Al3SiCP2N (Pm)

This crystal was built from Ga3SiCN3 (Pm) by replacing 66.7% of the N by P in an ordered pattern, then replacing Ga by Al.

Method
VASP relaxed the cell in r2SCAN, with PBE PAW potentials (C, N, Al, Si, P), a 520 eV cutoff, Gaussian smearing of 0.1 eV. That geometry also served for the hybrid HSE06 (VASP). A copy was also relaxed with PBEsol (VASP).

Computing times, on virtual CPUs of a shared Intel Xeon server
Method | k-points | One run
r2SCAN (VASP) | 6×10×6 | 4.9 min on 1 CPU
PBEsol (VASP) | 6×10×6 | 2.3 min on 1 CPU
MGGAC (VASP) | 6×10×6 | 4.1 min on 1 CPU
HSE06 (VASP) | 6×10×6 | 8.5 min on 16 CPUs
RPA@r2SCAN (VASP) | n/a | 46 min on 16 CPUs
One run is the wall time to compute the 8-atom cell from scratch, at fixed geometry with those k-points, plus any analysis of its bands, orbitals and charges, which differs between methods. HSE06 (VASP) takes its exact exchange from every second k-point along each axis. The RPA's time for a cell covers about twenty starts of its program, on the primitive cell and several k-meshes, which count as one run.

The formation energy's elemental references include diamond-cubic C and orthorhombic P.

Properties
Property | r2SCAN | HSE06 | PBEsol
Band gap (eV) | 0.80 | 1.28 | 0.35
Formation energy (eV/atom) | −0.641 | n/a | −0.518
Volume per atom (Å³) | 14.62 | n/a | 14.62
Harmonic-mean electron mass (m_e) | 0.309 | n/a | n/a
Harmonic-mean hole mass (m_e) | 0.41 | n/a | 0.40

In r2SCAN the gap is indirect; the valence edge is mainly P p.

Stability
At 0 K, the machine-learned potential MACE-MPA-0 finds no imaginary vibration in a supercell of 16 atoms. The RPA's numerical error is about 5 meV per atom in a crystal with a clear gap and 15 in one without, or at times three times that, so it doesn't resolve smaller differences. In RPA@r2SCAN (VASP), at the r2SCAN geometry, this crystal's formation energy from the elements is −0.654 eV/atom.

Structure
The crystal is monoclinic (Pm). Its primitive cell in fractional coordinates:
a, b, c = 5.696, 3.382, 6.073 Å; α, β, γ = 90°, 90.02°, 90°
C 0.1212 0 0.3235
N 0.6241 0 0.0123
P 0.6404 0.5 0.499
P 0.1258 0.5 0.8206
Si 0.0325 0.5 0.4578
Al 0.9614 0 0.0295
Al 0.4719 0 0.2941
Al 0.5376 0.5 0.8721

Si has 2 C at 1.94 and 2 P at 2.25 to 2.27 Å.